Relaxed structures: LuFeCrO4

A uniaxial stress strained LuFeCrO4 along [0001]. Positive strain is tensile. The atoms and the rest of the lattice relaxed, so that the only stress is the imposed one.

LuFeCrO4 (R3m), +1.2% uniaxial strain along [0001], spin-polarized, relaxed in PBE (VASP):
{"group": "R3m", "cell": {"a": 3.427, "c": 25.479}, "sites": [["Cr", "3a", 0, 0, 0.7868], ["Fe", "3a", 0, 0, 0.2159], ["Lu", "3a", 0, 0, 0.0024], ["O", "3a", 0, 0, 0.1242], ["O", "3a", 0, 0, 0.294], ["O", "3a", 0, 0, 0.7091], ["O", "3a", 0, 0, 0.8676]]}

LuFeCrO4 (R3m), +2.4% uniaxial strain along [0001], spin-polarized, relaxed in PBE (VASP):
{"group": "R3m", "cell": {"a": 3.416, "c": 25.781}, "sites": [["Cr", "3a", 0, 0, 0.2133], ["Fe", "3a", 0, 0, 0.7836], ["Lu", "3a", 0, 0, 0.9975], ["O", "3a", 0, 0, 0.1331], ["O", "3a", 0, 0, 0.2906], ["O", "3a", 0, 0, 0.7061], ["O", "3a", 0, 0, 0.8758]]}

LuFeCrO4 (R3m), +3.6% uniaxial strain along [0001], spin-polarized, relaxed in PBE (VASP):
{"group": "R3m", "cell": {"a": 3.405, "c": 26.083}, "sites": [["Cr", "3a", 0, 0, 0.2134], ["Fe", "3a", 0, 0, 0.7831], ["Lu", "3a", 0, 0, 0.9973], ["O", "3a", 0, 0, 0.1337], ["O", "3a", 0, 0, 0.2904], ["O", "3a", 0, 0, 0.706], ["O", "3a", 0, 0, 0.876]]}

LuFeCrO4 (R3m), +3.6% uniaxial strain along [0001], other dimensions held, spin-polarized, relaxed in PBE (VASP):
{"group": "R3m", "cell": {"a": 3.439, "c": 26.083}, "sites": [["Cr", "3a", 0, 0, 0.2134], ["Fe", "3a", 0, 0, 0.7834], ["Lu", "3a", 0, 0, 0.9973], ["O", "3a", 0, 0, 0.1334], ["O", "3a", 0, 0, 0.2907], ["O", "3a", 0, 0, 0.706], ["O", "3a", 0, 0, 0.8758]]}
